Relaxed structures: FePbGeTaO6

In FePbGeTaO6, every Fe atom was replaced by Ru or Bi. Each began in the structure of FePbGeTaO6, and the atoms and the lattice relaxed within its symmetry.

FePbGeTaO6 (F-43m), spin-polarized, unstable to distortion according to a learned potential, relaxed in PBE (GPAW):
{"group": "F-43m", "cell": {"a": 8.006}, "sites": [["Fe", "4a", 0, 0, 0], ["Ge", "4d", 0.25, 0.25, 0.75], ["O", "24f", 0, 0, 0.2515], ["Pb", "4c", 0.25, 0.25, 0.25], ["Ta", "4b", 0, 0, 0.5]]}
